Relaxed structures: Nb3Sn

In Nb3Sn, every Sn atom was replaced by Ga or Sb. Each began in the structure of Nb3Sn, and the atoms and the lattice relaxed within its symmetry.

Nb3Sn (Pm-3n), relaxed in LAK (VASP):
{"group": "Pm-3n", "cell": {"a": 5.406}, "sites": [["Nb", "6c", 0, 0.5, 0.25], ["Sn", "2a", 0, 0, 0]]}

Nb3Ga (Pm-3n), relaxed in LAK (VASP):
{"group": "Pm-3n", "cell": {"a": 5.265}, "sites": [["Ga", "2a", 0, 0, 0], ["Nb", "6c", 0, 0.5, 0.25]]}

Nb3Sb (Pm-3n), relaxed in LAK (VASP):
{"group": "Pm-3n", "cell": {"a": 5.376}, "sites": [["Nb", "6c", 0, 0.5, 0.25], ["Sb", "2a", 0, 0, 0]]}

Nb3Ga (Pm-3n), held on the lattice of Nb3Sn, relaxed in r2SCAN (VASP):
{"group": "Pm-3n", "cell": {"a": 5.302}, "sites": [["Ga", "2a", 0, 0, 0], ["Nb", "6c", 0, 0.5, 0.25]]}

Nb3Ga (Pm-3n), held on the lattice of Nb3Sn, relaxed in PBEsol (Quantum ESPRESSO):
{"group": "Pm-3n", "cell": {"a": 5.256}, "sites": [["Ga", "2a", 0, 0, 0], ["Nb", "6c", 0, 0.5, 0.25]]}

Nb3Ga (Pm-3n), held on the lattice of Nb3Sn, relaxed in PBE (VASP):
{"group": "Pm-3n", "cell": {"a": 5.316}, "sites": [["Ga", "2a", 0, 0, 0], ["Nb", "6c", 0, 0.5, 0.25]]}

Nb3Ga (Pm-3n), held on the lattice of Nb3Sn, relaxed in LAK (VASP):
{"group": "Pm-3n", "cell": {"a": 5.406}, "sites": [["Ga", "2a", 0, 0, 0], ["Nb", "6c", 0, 0.5, 0.25]]}
